Relaxed structures: SiO2

In SiO2, every Si atom was replaced by Ti, Ge or Sn. Each began in the structure of SiO2, and the atoms and the lattice relaxed within its symmetry.

TiO2 (Fd-3m), relaxed in PBEsol (VASP):
{"group": "Fd-3m", "origin": 2, "cell": {"a": 8.344}, "sites": [["O", "16c", 0, 0, 0], ["Ti", "8a", 0.125, 0.125, 0.125]]}

TiO2 (Fd-3m), relaxed in rev-vdW-DF2 (CP2K):
{"group": "Fd-3m", "origin": 2, "cell": {"a": 8.393}, "sites": [["O", "16c", 0, 0, 0], ["Ti", "8a", 0.125, 0.125, 0.125]]}

SnO2 (I-42d), relaxed in rev-vdW-DF2 (CP2K):
{"group": "I-42d", "cell": {"a": 5.896, "c": 7.497}, "sites": [["O", "8d", 0.1578, 0.25, 0.125], ["Sn", "4a", 0, 0, 0]]}
